Relaxed structures: ZrSnSe4

Sheets with different numbers of (100) layers were taken from layered ZrSnSe4, stacked as in the bulk. Indices refer to the conventional cell of the ordered crystal (C2/m). On the hexagonal axes of the simpler crystal in which Zr and Sn aren't told apart, (100) is of the type {0001}. Each sheet stands free in vacuum, and its atoms and in-plane lattice relaxed.

ZrSnSe4 (C2/m), relaxed in LDA (CP2K):
{"group": "C2/m", "cell": {"a": 13.44, "b": 3.731, "c": 6.65, "beta": 118.23}, "sites": [["Se", "4i", 0.1325, 0.5, 0.968], ["Se", "4i", 0.1326, 0, 0.4566], ["Sn", "2d", 0, 0.5, 0.5], ["Zr", "2a", 0, 0, 0]]}

A sheet of ZrSnSe4 (C2/m), 1 layer, relaxed in LDA (CP2K):
6
Lattice="6.6095 0 0 0 3.692 0 0 0 16.1866" pbc="T T F"
Se 2.182 0 6.518
Se 5.553 1.846 6.502
Zr 0 0 8.093
Sn 3.305 1.846 8.093
Se 4.427 0 9.669
Se 1.056 1.846 9.685

A sheet of ZrSnSe4 (C2/m), 2 layers, relaxed in LDA (CP2K):
12
Lattice="6.6216 0 0 0 3.6997 0 0 0 22.1656" pbc="T T F"
Se 2.17 0 6.491
Se 5.55 1.85 6.478
Zr 6.608 0 8.071
Sn 3.298 1.85 8.057
Se 4.423 0 9.646
Se 1.042 1.85 9.653
Se 2.126 0 12.513
Se 5.367 1.85 12.52
Sn 6.492 0 14.108
Zr 3.181 1.85 14.095
Se 4.24 0 15.687
Se 0.998 1.85 15.674
